Relaxed structures: Si8CGe7

In Si8CGe7, one Si atom in 16 (site 4 of 6) was replaced by Ga, Sb or Bi. All runs used one cell of 32 atoms, in which the atoms and the lattice relaxed.

Si8CGe7 (Pmm2), relaxed in r2SCAN+rVV10:
{"group": "Pmm2", "cell": {"a": 3.811, "b": 7.631, "c": 10.765}, "sites": [["C", "1a", 0, 0, 0.6293], ["Ge", "1a", 0, 0, 0.1265], ["Ge", "1b", 0, 0.5, 0.1228], ["Ge", "1b", 0, 0.5, 0.6277], ["Ge", "2h", 0.5, 0.2378, 0.8628], ["Ge", "2h", 0.5, 0.2407, 0.3865], ["Si", "1c", 0.5, 0, 0.0005], ["Si", "1c", 0.5, 0, 0.5315], ["Si", "1d", 0.5, 0.5, 0.5012], ["Si", "1d", 0.5, 0.5, 0.9865], ["Si", "2g", 0, 0.2139, 0.732], ["Si", "2g", 0, 0.2461, 0.2557]]}

Si8CGe7 (Pmm2), relaxed in HSE06:
{"group": "Pmm2", "cell": {"a": 3.821, "b": 7.651, "c": 10.801}, "sites": [["C", "1c", 0.5, 0, 0.6298], ["Ge", "1c", 0.5, 0, 0.1267], ["Ge", "1d", 0.5, 0.5, 0.1221], ["Ge", "1d", 0.5, 0.5, 0.6279], ["Ge", "2g", 0, 0.2369, 0.863], ["Ge", "2g", 0, 0.2424, 0.3859], ["Si", "1a", 0, 0, 0.0013], ["Si", "1a", 0, 0, 0.5299], ["Si", "1b", 0, 0.5, 0.5024], ["Si", "1b", 0, 0.5, 0.9862], ["Si", "2h", 0.5, 0.2133, 0.7324], ["Si", "2h", 0.5, 0.2465, 0.2556]]}

Ga substituting for Si (site 4 of 6) in Si8CGe7 (Pmm2), 1 in 16, relaxed in r2SCAN:
{"group": "Fmm2", "cell": {"a": 7.635, "b": 15.332, "c": 21.621}, "sites": [["C", "8b", 0.25, 0.25, 0.0648], ["Ga", "4a", 0, 0, 0.9994], ["Ge", "8b", 0.25, 0.25, 0.3127], ["Ge", "8c", 0, 0.1289, 0.4433], ["Ge", "8c", 0, 0.1307, 0.1813], ["Ge", "8c", 0, 0.1312, 0.6818], ["Ge", "8c", 0, 0.132, 0.9429], ["Ge", "8d", 0.2484, 0, 0.5647], ["Ge", "8d", 0.2495, 0, 0.812], ["Si", "4a", 0, 0, 0.2436], ["Si", "4a", 0, 0, 0.5011], ["Si", "4a", 0, 0, 0.7434], ["Si", "8c", 0, 0.2492, 0.5152], ["Si", "8c", 0, 0.2498, 0.25], ["Si", "16e", 0.249, 0.143, 0.6158], ["Si", "16e", 0.2491, 0.1276, 0.8779]]}

Ga substituting for Si (site 4 of 6) in Si8CGe7 (Pmm2), 1 in 16, relaxed in PBEsol:
{"group": "Fmm2", "cell": {"a": 7.63, "b": 15.314, "c": 21.544}, "sites": [["C", "8b", 0.25, 0.25, 0.0642], ["Ga", "4a", 0, 0, 0.999], ["Ge", "8b", 0.25, 0.25, 0.3127], ["Ge", "8c", 0, 0.1298, 0.4439], ["Ge", "8c", 0, 0.1308, 0.1807], ["Ge", "8c", 0, 0.1312, 0.6812], ["Ge", "8c", 0, 0.1333, 0.9435], ["Ge", "8d", 0.2488, 0, 0.5649], ["Ge", "8d", 0.2495, 0, 0.812], ["Si", "4a", 0, 0, 0.2433], ["Si", "4a", 0, 0, 0.5011], ["Si", "4a", 0, 0, 0.743], ["Si", "8c", 0, 0.249, 0.517], ["Si", "8c", 0, 0.2499, 0.2498], ["Si", "16e", 0.249, 0.1437, 0.6152], ["Si", "16e", 0.2492, 0.1276, 0.8783]]}

Ga substituting for Si (site 4 of 6) in Si8CGe7 (Pmm2), 1 in 16, relaxed in r2SCAN+rVV10:
{"group": "Fmm2", "cell": {"a": 7.611, "b": 15.298, "c": 21.575}, "sites": [["C", "8b", 0.25, 0.25, 0.0646], ["Ga", "4a", 0, 0, 0.9993], ["Ge", "8b", 0.25, 0.25, 0.3128], ["Ge", "8c", 0, 0.1291, 0.4434], ["Ge", "8c", 0, 0.1307, 0.1813], ["Ge", "8c", 0, 0.1312, 0.6817], ["Ge", "8c", 0, 0.1321, 0.943], ["Ge", "8d", 0.2485, 0, 0.5649], ["Ge", "8d", 0.2495, 0, 0.812], ["Si", "4a", 0, 0, 0.2436], ["Si", "4a", 0, 0, 0.501], ["Si", "4a", 0, 0, 0.7433], ["Si", "8c", 0, 0.2492, 0.5154], ["Si", "8c", 0, 0.2499, 0.25], ["Si", "16e", 0.249, 0.143, 0.6158], ["Si", "16e", 0.2491, 0.1276, 0.8779]]}

Ga substituting for Si (site 4 of 6) in Si8CGe7 (Pmm2), 1 in 16, relaxed in HSE06:
{"group": "Fmm2", "cell": {"a": 7.631, "b": 15.347, "c": 21.649}, "sites": [["C", "8b", 0.25, 0.25, 0.4351], ["Ga", "4a", 0, 0, 0.0003], ["Ge", "8b", 0.25, 0.25, 0.1872], ["Ge", "8c", 0, 0.1284, 0.5566], ["Ge", "8c", 0, 0.1308, 0.8187], ["Ge", "8c", 0, 0.1315, 0.3182], ["Ge", "8c", 0, 0.1317, 0.0572], ["Ge", "8d", 0.2483, 0, 0.435], ["Ge", "8d", 0.2495, 0, 0.1881], ["Si", "4a", 0, 0, 0.2568], ["Si", "4a", 0, 0, 0.4985], ["Si", "4a", 0, 0, 0.7566], ["Si", "8c", 0, 0.2492, 0.4851], ["Si", "8c", 0, 0.2498, 0.7499], ["Si", "16e", 0.2489, 0.1432, 0.3842], ["Si", "16e", 0.2492, 0.1276, 0.1222]]}

Sb substituting for Si (site 4 of 6) in Si8CGe7 (Pmm2), 1 in 16, relaxed in r2SCAN:
{"group": "Fmm2", "cell": {"a": 7.752, "b": 15.375, "c": 21.551}, "sites": [["C", "8b", 0.25, 0.25, 0.064], ["Ge", "8b", 0.25, 0.25, 0.3113], ["Ge", "8c", 0, 0.1306, 0.1807], ["Ge", "8c", 0, 0.1315, 0.6814], ["Ge", "8c", 0, 0.1315, 0.4439], ["Ge", "8c", 0, 0.1441, 0.939], ["Ge", "8d", 0.2328, 0, 0.5684], ["Ge", "8d", 0.2491, 0, 0.8113], ["Sb", "4a", 0, 0, 0.9984], ["Si", "4a", 0, 0, 0.2437], ["Si", "4a", 0, 0, 0.4986], ["Si", "4a", 0, 0, 0.7433], ["Si", "8c", 0, 0.2475, 0.5211], ["Si", "8c", 0, 0.2498, 0.2494], ["Si", "16e", 0.2469, 0.1282, 0.377], ["Si", "16e", 0.2488, 0.1453, 0.6167]]}

Sb substituting for Si (site 4 of 6) in Si8CGe7 (Pmm2), 1 in 16, relaxed in PBEsol:
{"group": "Fmm2", "cell": {"a": 7.736, "b": 15.358, "c": 21.486}, "sites": [["C", "8b", 0.25, 0.25, 0.4364], ["Ge", "8b", 0.25, 0.25, 0.1886], ["Ge", "8c", 0, 0.1307, 0.8197], ["Ge", "8c", 0, 0.1316, 0.3191], ["Ge", "8c", 0, 0.1322, 0.5557], ["Ge", "8c", 0, 0.1452, 0.0606], ["Ge", "8d", 0.2324, 0, 0.4312], ["Ge", "8d", 0.249, 0, 0.1887], ["Sb", "4a", 0, 0, 0.0019], ["Si", "4a", 0, 0, 0.2572], ["Si", "4a", 0, 0, 0.5015], ["Si", "4a", 0, 0, 0.7567], ["Si", "8c", 0, 0.2474, 0.4777], ["Si", "8c", 0, 0.2498, 0.7506], ["Si", "16e", 0.2468, 0.1283, 0.6227], ["Si", "16e", 0.2489, 0.1458, 0.3838]]}

Sb substituting for Si (site 4 of 6) in Si8CGe7 (Pmm2), 1 in 16, relaxed in r2SCAN+rVV10:
{"group": "Fmm2", "cell": {"a": 7.733, "b": 15.341, "c": 21.489}, "sites": [["C", "8b", 0.25, 0.25, 0.4361], ["Ge", "8b", 0.25, 0.25, 0.1887], ["Ge", "8c", 0, 0.1305, 0.8194], ["Ge", "8c", 0, 0.1314, 0.3187], ["Ge", "8c", 0, 0.1316, 0.5561], ["Ge", "8c", 0, 0.1443, 0.0609], ["Ge", "8d", 0.2328, 0, 0.4315], ["Ge", "8d", 0.2491, 0, 0.1886], ["Sb", "4a", 0, 0, 0.0017], ["Si", "4a", 0, 0, 0.2567], ["Si", "4a", 0, 0, 0.5014], ["Si", "4a", 0, 0, 0.7563], ["Si", "8c", 0, 0.2475, 0.4788], ["Si", "8c", 0, 0.2498, 0.7506], ["Si", "16e", 0.2469, 0.1282, 0.6229], ["Si", "16e", 0.2488, 0.1453, 0.3833]]}

Sb substituting for Si (site 4 of 6) in Si8CGe7 (Pmm2), 1 in 16, relaxed in HSE06:
{"group": "Fmm2", "cell": {"a": 7.742, "b": 15.39, "c": 21.555}, "sites": [["C", "8b", 0.25, 0.25, 0.0639], ["Ge", "8b", 0.25, 0.25, 0.3115], ["Ge", "8c", 0, 0.1309, 0.1806], ["Ge", "8c", 0, 0.1315, 0.4442], ["Ge", "8c", 0, 0.1317, 0.6812], ["Ge", "8c", 0, 0.1438, 0.9392], ["Ge", "8d", 0.233, 0, 0.5686], ["Ge", "8d", 0.2491, 0, 0.8112], ["Sb", "4a", 0, 0, 0.9986], ["Si", "4a", 0, 0, 0.2434], ["Si", "4a", 0, 0, 0.4988], ["Si", "4a", 0, 0, 0.743], ["Si", "8c", 0, 0.2477, 0.5211], ["Si", "8c", 0, 0.2499, 0.2495], ["Si", "16e", 0.2468, 0.1281, 0.3771], ["Si", "16e", 0.249, 0.1456, 0.6164]]}

Bi substituting for Si (site 4 of 6) in Si8CGe7 (Pmm2), 1 in 16, relaxed in r2SCAN:
{"group": "Fmm2", "cell": {"a": 7.765, "b": 15.414, "c": 21.596}, "sites": [["Bi", "4a", 0, 0, 0.0026], ["C", "8b", 0.25, 0.25, 0.4357], ["Ge", "8b", 0.25, 0.25, 0.1892], ["Ge", "8c", 0, 0.1304, 0.8193], ["Ge", "8c", 0, 0.131, 0.556], ["Ge", "8c", 0, 0.1317, 0.3183], ["Ge", "8c", 0, 0.1482, 0.0625], ["Ge", "8d", 0.2284, 0, 0.4302], ["Ge", "8d", 0.2487, 0, 0.1885], ["Si", "4a", 0, 0, 0.2566], ["Si", "4a", 0, 0, 0.5011], ["Si", "4a", 0, 0, 0.7561], ["Si", "8c", 0, 0.2467, 0.4789], ["Si", "8c", 0, 0.2498, 0.7507], ["Si", "16e", 0.2465, 0.1288, 0.6233], ["Si", "16e", 0.2483, 0.1454, 0.3829]]}

Bi substituting for Si (site 4 of 6) in Si8CGe7 (Pmm2), 1 in 16, relaxed in PBEsol:
{"group": "Fmm2", "cell": {"a": 7.748, "b": 15.395, "c": 21.527}, "sites": [["Bi", "4a", 0, 0, 0.997], ["C", "8b", 0.25, 0.25, 0.0639], ["Ge", "8b", 0.25, 0.25, 0.3108], ["Ge", "8c", 0, 0.1305, 0.1804], ["Ge", "8c", 0, 0.1317, 0.4445], ["Ge", "8c", 0, 0.1319, 0.6811], ["Ge", "8c", 0, 0.1496, 0.9378], ["Ge", "8d", 0.228, 0, 0.5703], ["Ge", "8d", 0.2484, 0, 0.8115], ["Si", "4a", 0, 0, 0.2437], ["Si", "4a", 0, 0, 0.4987], ["Si", "4a", 0, 0, 0.7428], ["Si", "8c", 0, 0.2467, 0.5224], ["Si", "8c", 0, 0.2498, 0.2491], ["Si", "16e", 0.2463, 0.1289, 0.377], ["Si", "16e", 0.2485, 0.1459, 0.6166]]}

Bi substituting for Si (site 4 of 6) in Si8CGe7 (Pmm2), 1 in 16, relaxed in r2SCAN+rVV10:
{"group": "Fmm2", "cell": {"a": 7.744, "b": 15.381, "c": 21.531}, "sites": [["Bi", "4a", 0, 0, 0.0027], ["C", "8b", 0.25, 0.25, 0.4359], ["Ge", "8b", 0.25, 0.25, 0.1892], ["Ge", "8c", 0, 0.1304, 0.8193], ["Ge", "8c", 0, 0.1311, 0.5559], ["Ge", "8c", 0, 0.1317, 0.3184], ["Ge", "8c", 0, 0.1484, 0.0624], ["Ge", "8d", 0.2285, 0, 0.4301], ["Ge", "8d", 0.2486, 0, 0.1884], ["Si", "4a", 0, 0, 0.2567], ["Si", "4a", 0, 0, 0.5011], ["Si", "4a", 0, 0, 0.7561], ["Si", "8c", 0, 0.2467, 0.4788], ["Si", "8c", 0, 0.2498, 0.7508], ["Si", "16e", 0.2465, 0.1288, 0.6232], ["Si", "16e", 0.2483, 0.1453, 0.383]]}

Bi substituting for Si (site 4 of 6) in Si8CGe7 (Pmm2), 1 in 16, relaxed in HSE06:
{"group": "Fmm2", "cell": {"a": 7.754, "b": 15.424, "c": 21.599}, "sites": [["Bi", "4a", 0, 0, 0.9976], ["C", "8b", 0.25, 0.25, 0.0641], ["Ge", "8b", 0.25, 0.25, 0.311], ["Ge", "8c", 0, 0.1307, 0.1807], ["Ge", "8c", 0, 0.1311, 0.4443], ["Ge", "8c", 0, 0.1319, 0.6814], ["Ge", "8c", 0, 0.1478, 0.9378], ["Ge", "8d", 0.2288, 0, 0.57], ["Ge", "8d", 0.2487, 0, 0.8114], ["Si", "4a", 0, 0, 0.2437], ["Si", "4a", 0, 0, 0.4991], ["Si", "4a", 0, 0, 0.743], ["Si", "8c", 0, 0.247, 0.5212], ["Si", "8c", 0, 0.2498, 0.2493], ["Si", "16e", 0.2464, 0.1287, 0.3768], ["Si", "16e", 0.2485, 0.1457, 0.6167]]}
